Relaxed structures: AgAuS2

Biaxial strain was applied to AgAuS2 in the (010) plane. Positive strain is tensile. Indices refer to the conventional cell of the ordered crystal (C2/m). The atoms and the rest of the lattice relaxed, so that the only stress is the imposed one.

AgAuS2 (C2/m), relaxed in rev-vdW-DF2 (VASP):
{"group": "C2/m", "cell": {"a": 7.609, "b": 3.554, "c": 6.52, "beta": 112.92}, "sites": [["Ag", "2a", 0, 0, 0], ["Au", "2d", 0, 0.5, 0.5], ["S", "4i", 0.165, 0, 0.7459]]}

AgAuS2 (C2/m), relaxed in PBEsol+D3(BJ) (GPAW):
{"group": "C2/m", "cell": {"a": 7.132, "b": 3.534, "c": 6.46, "beta": 114.7}, "sites": [["Ag", "2a", 0, 0, 0], ["Au", "2d", 0, 0.5, 0.5], ["S", "4i", 0.1786, 0, 0.7547]]}

AgAuS2 (C2/m), relaxed in r2SCAN+rVV10 (VASP):
{"group": "C2/m", "cell": {"a": 7.558, "b": 3.524, "c": 6.573, "beta": 113.33}, "sites": [["Ag", "2a", 0, 0, 0], ["Au", "2d", 0, 0.5, 0.5], ["S", "4i", 0.163, 0, 0.7455]]}

AgAuS2 (C2/m), +0.75% biaxial strain in the (010) plane, relaxed in r2SCAN+D3(BJ) (VASP):
{"group": "C2/m", "cell": {"a": 7.597, "b": 3.507, "c": 6.623, "beta": 113.49}, "sites": [["Ag", "2a", 0, 0, 0], ["Au", "2d", 0, 0.5, 0.5], ["S", "4i", 0.1603, 0, 0.7459]]}

AgAuS2 (C2/m), +0.75% biaxial strain in the (010) plane, relaxed in rev-vdW-DF2 (VASP):
{"group": "C2/m", "cell": {"a": 7.666, "b": 3.541, "c": 6.569, "beta": 112.92}, "sites": [["Ag", "2a", 0, 0, 0], ["Au", "2d", 0, 0.5, 0.5], ["S", "4i", 0.1624, 0, 0.746]]}

AgAuS2 (C2/m), +1.5% biaxial strain in the (010) plane, relaxed in r2SCAN+D3(BJ) (VASP):
{"group": "C2/m", "cell": {"a": 7.654, "b": 3.495, "c": 6.673, "beta": 113.49}, "sites": [["Ag", "2a", 0, 0, 0], ["Au", "2d", 0, 0.5, 0.5], ["S", "4i", 0.1576, 0, 0.7459]]}

AgAuS2 (C2/m), +1.5% biaxial strain in the (010) plane, relaxed in rev-vdW-DF2 (VASP):
{"group": "C2/m", "cell": {"a": 7.723, "b": 3.528, "c": 6.618, "beta": 112.92}, "sites": [["Ag", "2a", 0, 0, 0], ["Au", "2d", 0, 0.5, 0.5], ["S", "4i", 0.1598, 0, 0.7461]]}

AgAuS2 (C2/m), +2.25% biaxial strain in the (010) plane, relaxed in r2SCAN+D3(BJ) (VASP):
{"group": "C2/m", "cell": {"a": 7.71, "b": 3.484, "c": 6.722, "beta": 113.49}, "sites": [["Ag", "2a", 0, 0, 0], ["Au", "2d", 0, 0.5, 0.5], ["S", "4i", 0.1548, 0, 0.7459]]}

AgAuS2 (C2/m), +2.25% biaxial strain in the (010) plane, relaxed in rev-vdW-DF2 (VASP):
{"group": "C2/m", "cell": {"a": 7.781, "b": 3.517, "c": 6.666, "beta": 112.92}, "sites": [["Ag", "2a", 0, 0, 0], ["Au", "2d", 0, 0.5, 0.5], ["S", "4i", 0.1571, 0, 0.7461]]}

AgAuS2 (C2/m), +2.25% biaxial strain in the (010) plane, relaxed in PBEsol+D3(BJ) (GPAW):
{"group": "C2/m", "cell": {"a": 7.291, "b": 3.48, "c": 6.607, "beta": 114.71}, "sites": [["Ag", "2a", 0, 0, 0], ["Au", "2d", 0, 0.5, 0.5], ["S", "4i", 0.172, 0, 0.7556]]}

AgAuS2 (C2/m), +2.25% biaxial strain in the (010) plane, relaxed in r2SCAN+rVV10 (VASP):
{"group": "C2/m", "cell": {"a": 7.729, "b": 3.488, "c": 6.721, "beta": 113.33}, "sites": [["Ag", "2a", 0, 0, 0], ["Au", "2d", 0, 0.5, 0.5], ["S", "4i", 0.1549, 0, 0.7456]]}

AgAuS2 (C2/m), +2.25% biaxial strain in the (010) plane, other dimensions held, relaxed in r2SCAN+D3(BJ) (VASP):
{"group": "C2/m", "cell": {"a": 7.71, "b": 3.52, "c": 6.722, "beta": 113.49}, "sites": [["Ag", "2a", 0, 0, 0], ["Au", "2d", 0, 0.5, 0.5], ["S", "4i", 0.153, 0, 0.7445]]}

AgAuS2 (C2/m), +2.25% biaxial strain in the (010) plane, other dimensions held, relaxed in rev-vdW-DF2 (VASP):
{"group": "C2/m", "cell": {"a": 7.781, "b": 3.554, "c": 6.666, "beta": 112.92}, "sites": [["Ag", "2a", 0, 0, 0], ["Au", "2d", 0, 0.5, 0.5], ["S", "4i", 0.1553, 0, 0.7447]]}
